Relaxed structures: RuIr

In RuIr, every Ir atom was replaced by Al, Ni or Cu. Each began in the structure of RuIr, and the atoms and the lattice relaxed within its symmetry.

RuNi (P4/mmm), held on the lattice of RuIr, spin-polarized, relaxed in PBE (VASP):
{"group": "P4/mmm", "cell": {"a": 2.712, "c": 3.844}, "sites": [["Ni", "1a", 0, 0, 0], ["Ru", "1d", 0.5, 0.5, 0.5]]}
